Monoclinic Fe3Co8Pd2 from first principles

This crystal was modelled from Fe3Co8Ni2 (C2/m) by replacing Ni by Pd.

How was it computed?
VASP relaxed the cell in PBEsol, with PBE PAW potentials (Fe, Co, Pd), a 450 eV cutoff, Gaussian smearing of 0.1 eV. That geometry also served for r2SCAN (VASP) and SCAN+rVV10 (VASP). A copy was also relaxed with the machine-learned potential SevenNet-0.

Computing times, on virtual CPUs of a shared Intel Xeon server
Method | k-points | One run
PBEsol (VASP) | 9×6×9 | not given
r2SCAN (VASP) | 9×6×9 | not given
SCAN+rVV10 (VASP) | 9×6×9 | not given
SevenNet-0 | n/a | under 1 s on 1 CPU
PBEsol+DMFT (w2dynamics) | 10×6×10 | 41 min on 16 CPUs
One run is the wall time to compute the 13-atom cell from scratch, at fixed geometry with those k-points, plus any analysis of its bands, orbitals and charges, which differs between methods. DMFT's k-points and times are for primitive cells, which can have fewer atoms, and one run covers its bands and all the iterations of its loop.

SCAN+rVV10 is the meta-GGA SCAN with nonlocal correlation for dispersion forces. The density of states is a broadened average over interpolated bands, and can be 20% or more from the value at the Fermi level itself. The spins were started parallel, and another order may lie lower.

What does the calculation predict?
Property | Method and value
Formation energy (eV/atom) | PBEsol gives 0.047, SevenNet-0 gives 0.021
Spin moment per atom (μB) | PBEsol gives 1.67, r2SCAN gives 1.81, SCAN+rVV10 gives 1.81
Volume per atom (Å³) | PBEsol gives 11.33, SevenNet-0 gives 11.75
Bulk modulus (GPa) | SevenNet-0 gives 184
Density of states within 0.4 eV of E_F (states/eV per atom) | PBEsol gives 1.03, r2SCAN gives 0.73, SCAN+rVV10 gives 0.67

It has no band gap in PBEsol, and the states at the Fermi level are mainly Co d. Dynamical mean-field theory (PBEsol+DMFT in w2dynamics; U = 7.3 eV and J = 0.88 eV on Co d; U = 6.6 eV and J = 0.82 eV on Fe d; U = 5.1 eV and J = 0.7 eV on Pd d) describes the paramagnet at 600 K. Such results depend on U and J. The paramagnet is a bad metal, in which d electrons of Fe scatter too strongly to form quasiparticles, so it has no mass enhancement. It has unscreened d moments of up to 2.4 μB.

What is known of its stability?
At 0 K, SevenNet-0 finds no imaginary vibration in a supercell of 52 atoms. In PBEsol it is unstable against its elements.

Where are the atoms?
The crystal is monoclinic, C2/m (No. 12), with a = 14.833 Å, b = 3.557 Å, c = 5.605 Å, β = 94.8°. Its sites are Fe 2a (0, 0, 0), 4i (0.0794, 0, 0.597); Co 4i (0.1578, 0, 0.236), 4i (0.7673, 0, 0.162), 4i (0.3034, 0, 0.470), 4i (0.5420, 0, 0.316); Pd 4i (0.3838, 0, 0.081).